Relaxed structures: Ga4AlP4As

In Ga4AlP4As, every Ga atom was replaced by B or In. Each began in the structure of Ga4AlP4As, and the atoms and the lattice relaxed within its symmetry.

In4AlP4As (Imm2), held on the lattice of Ga4AlP4As, relaxed in PBEsol (VASP):
{"group": "Imm2", "cell": {"a": 3.882, "b": 3.883, "c": 27.41}, "sites": [["Al", "2a", 0, 0, 0.197], ["As", "2b", 0, 0.5, 0.7428], ["In", "2a", 0, 0, 0.0017], ["In", "2a", 0, 0, 0.3998], ["In", "2a", 0, 0, 0.6036], ["In", "2a", 0, 0, 0.7979], ["P", "2b", 0, 0.5, 0.1551], ["P", "2b", 0, 0.5, 0.3488], ["P", "2b", 0, 0.5, 0.5526], ["P", "2b", 0, 0.5, 0.9507]]}
